Crystal record: Hf4C2SbTe (P-6m2)

The starting structure is a calculated one from the Open Quantum Materials Database.

How was it computed?
The geometry is from r2SCAN (our DFT code, 500 eV cutoff) under symmetry constraints. Values from PBEsol (our DFT code) follow a separate relaxation.

Computing times, on virtual CPUs of a shared AMD EPYC server
Method | k-points | One run
r2SCAN (our DFT code) | 13×13×3 | 80 s on 1 CPU
PBEsol (our DFT code) | 13×13×3 | 49 s on 1 CPU
MS2 (GPAW) | 13×13×3 | not given
rMGGAC (VASP) | 13×13×3 | not given
HSE06 (our DFT code) | 11×11×3 | 68 s on 8 CPUs
One run is the wall time to compute the 8-atom cell from scratch, at fixed geometry with those k-points, plus any analysis of its bands, orbitals and charges, which differs between methods.

The formation energy's elemental references include diamond-cubic C. The resistivity is only the part that phonons cause in a perfect, ordered crystal, by the Boltzmann equation with harmonic phonons and no thermal expansion. In tests, half of 74 compounds measured 1.1 to 2 times r2SCAN's value, or 1.2 to 2.1 times PBEsol's, in part from their defects. A quarter measured more, carbides often several times as much, and a few about a third less than was computed. Spin-orbit coupling is left out, and can matter with Hf: in tests with Ta, W, Re, Ir and Pt, leaving it out put the resistivity 4 to 36% low. The mean over directions is the inverse of the mean conductivity, and is near a polycrystal's value.

Where are the atoms?
The crystal is hexagonal (P-6m2). Its primitive cell in JSON:
{"lattice_angstrom": [[3.4763, 0.0, 0.0], [-1.7381, 3.0105, 0.0], [0.0, 0.0, 13.3495]], "species": ["C", "C", "Sb", "Te", "Hf", "Hf", "Hf", "Hf"], "fractional": [[0.6667, 0.3333, 0.2523], [0.6667, 0.3333, 0.7477], [0.0, 0.0, 0.0], [0.3333, 0.6667, 0.5], [0.0, 0.0, 0.3399], [0.0, 0.0, 0.6601], [0.3333, 0.6667, 0.1645], [0.3333, 0.6667, 0.8355]]}

What does the calculation predict?
Method | Formation energy (eV/atom) | Volume per atom (Å³) | Resistivity from phonons at 300 K (mean over directions), in μΩ cm | Bulk modulus (GPa)
r2SCAN | −0.909 | 17.46 | 27.1 | n/a
PBEsol | −0.870 | 17.01 | 25.2 | 156

It has no band gap in r2SCAN, and the states at the Fermi level are mainly Hf d and Sb p. It has none in HSE06 either.

What is known of its stability?
At 0 K, r2SCAN finds no imaginary vibration in a supercell of 256 atoms.